Hexagonal CaCu3B from first principles

This crystal was modelled from CaPt3B (P-6m2) by replacing Pt by Cu.

We optimised the atoms and lattice with plane-wave r2SCAN in our DFT code, keeping the symmetry. For comparison we relaxed it with PBEsol (our DFT code).

Computing times, on virtual CPUs of a shared AMD EPYC server
Method | k-points | One run
r2SCAN (our DFT code) | 9×9×14 | 50 s on 1 CPU
PBEsol (our DFT code) | 9×9×14 | 26 s on 1 CPU
OFR2 (VASP) | 9×9×14 | not given
r2SCAN+SOC (our DFT code) | 9×9×14 | 1.8 min on 1 CPU
HSE06 (our DFT code) | 7×7×11 | 48 s on 4 CPUs
One run is the wall time to compute the 5-atom cell from scratch, at fixed geometry with those k-points, plus any analysis of its bands, orbitals and charges, which differs between methods.

The plasma energy is the unscreened one, from the bands' slopes on the Fermi surface, which was sampled on a fine grid of its own, and not on the k-mesh. It is not the plasmon's energy, which is shifted by transitions between bands. Among metals that have been measured, Drude fits to optical data mostly come within 10% of such values for simple and noble metals. They are up to about 40% lower for transition metals and their compounds, and lower still for strongly correlated ones. The mean over directions is a root mean square, and can be far from the value in any one direction: here the values in the basal plane and along c differ by a factor of up to 1.8. The product ρλ of resistivity and mean free path follows from the Fermi surface alone, which was sampled on a fine grid of its own, and not on the k-mesh. It assumes one mean free path λ for all electrons, and gives neither ρ nor λ by itself. The smaller it is, the less resistivity a thin film's or wire's surfaces add. As a guide to real films it is rough: among metals that have been measured, fits to resistivity against thickness match it for some, and are larger for most, at times tenfold. The mean over directions is a harmonic one, and can be far from the value in any one direction: here the values in the basal plane and along c differ by a factor of up to 2.6.

The crystal is hexagonal (P-6m2). Its primitive cell in extended XYZ format, in Å:
5
Lattice="5.0492 0 0 -2.5246 4.3727 0 0 0 3.2214" pbc="T T T"
B 0 2.915 0
Ca 0 0 0
Cu 1.253 2.192 1.611
Cu -1.253 2.192 1.611
Cu 0 4.361 1.611

Property | r2SCAN | PBEsol
Formation energy (eV/atom) | 0.158 | 0.153
Volume per atom (Å³) | 14.22 | 13.86
Drude plasma energy (mean over directions), in eV | 5.92 | 5.91
Resistivity times mean free path, ρλ (mean over directions), in 10⁻¹⁶ Ω m² | 10.4 | 10.1

It has no band gap in r2SCAN. It has none in HSE06 either.

At 0 K, PBEsol finds an imaginary vibration in a supercell of 80 atoms, which may only come from too few k-points. In r2SCAN it is unstable against its elements.